Relaxed structures: HfTiO4

In HfTiO4, one Ti atom in 8 (6-fold site) was replaced by Nb or Pd. All runs used one cell of 48 atoms, in which the atoms and the lattice relaxed.

Nb substituting for Ti (6-fold site) in HfTiO4 (Cm), 1 in 8, spin-polarized, relaxed in PBE:
48
Lattice="0 7.832 0 2.0237 -3.916 -6.5219 -12.9049 0 0.003" pbc="T T T"
O -6.122 -1.939 -6.463
O -6.122 1.939 -6.463
O 0.356 3.916 -6.519
O -2.73 -1.959 -6.407
O -9.153 0 -6.387
O 0.331 0 -6.448
O -2.73 1.959 -6.407
O -9.144 3.916 -6.394
Ti -6.314 -1.924 -4.671
Ti -2.514 -1.942 -4.677
Ti -8.874 0 -4.654
Ti 0.188 0 -4.652
Ti -6.314 1.924 -4.671
Ti -2.514 1.942 -4.677
Ti -8.769 3.916 -4.675
Nb 0.136 3.916 -4.671
O -0.39 -1.976 -4.576
O -0.39 1.976 -4.576
O -6.835 3.916 -4.592
O -6.819 0 -4.547
O -2.064 3.916 -4.251
O -8.512 -1.958 -4.248
O -2.112 0 -4.245
O -8.512 1.958 -4.248
O -4.451 -1.947 -4.138
O -10.906 0 -4.138
O -4.451 1.947 -4.138
O -10.948 3.916 -4.127
O -0.007 0 -2.497
O -6.468 1.971 -2.481
O -6.468 5.861 -2.481
O -0.017 3.916 -2.449
O -8.835 0 -2.307
O -2.387 1.966 -2.315
O -8.845 3.916 -2.326
O -2.387 5.866 -2.315
Hf -1.931 0 -1.984
Hf -11.027 0 -1.905
O -10.505 1.959 -1.858
Hf -8.372 1.96 -1.901
Hf -4.587 1.958 -1.927
Hf -11.024 3.916 -1.878
Hf -1.938 3.916 -1.88
O -10.505 5.873 -1.858
Hf -8.372 5.872 -1.901
Hf -4.587 5.874 -1.927
O -4.056 0 -1.849
O -4.057 3.916 -1.843

Pd substituting for Ti (6-fold site) in HfTiO4 (Cm), 1 in 8, relaxed in PBE:
48
Lattice="0 7.8237 0 1.9998 -3.9118 -6.508 -12.879 0 -0.0363" pbc="T T T"
O -6.101 -1.974 -6.475
O -6.101 1.974 -6.475
O -2.74 -1.913 -6.413
O -9.138 0 -6.428
O 0.396 0 -6.442
O -2.74 1.913 -6.413
O -9.166 3.912 -6.426
O 0.19 3.912 -6.45
Ti -6.304 -2.014 -4.688
Ti -2.492 -1.886 -4.693
Ti -8.792 0 -4.713
Ti -2.492 1.886 -4.693
Ti -6.304 2.014 -4.688
Ti -8.978 3.912 -4.7
O -6.858 0 -4.64
Ti 0.24 0 -4.626
O -6.819 3.912 -4.611
O -0.45 -1.87 -4.541
O -0.45 1.87 -4.541
Pd -0.019 3.912 -4.522
O -8.5 -1.967 -4.288
O -2.183 0 -4.266
O -8.5 1.967 -4.288
O -2.054 3.912 -4.325
O -4.437 -1.995 -4.158
O -10.864 0 -4.158
O -4.437 1.995 -4.158
O -10.814 3.912 -4.147
O -0.02 0 -2.479
O -6.455 1.952 -2.529
O -0.039 3.912 -2.489
O -6.455 5.872 -2.529
O -8.81 0 -2.356
O -2.391 1.962 -2.309
O -8.817 3.912 -2.32
O -2.391 5.861 -2.309
Hf -11.015 0 -1.954
Hf -4.571 1.951 -1.95
Hf -10.993 3.912 -1.963
Hf -4.571 5.873 -1.95
O -4.074 0 -1.875
O -10.481 1.954 -1.874
Hf -8.352 1.951 -1.926
O -4.052 3.912 -1.857
O -10.481 5.87 -1.874
Hf -8.352 5.873 -1.926
Hf -1.926 0 -1.823
Hf -1.953 3.912 -1.839
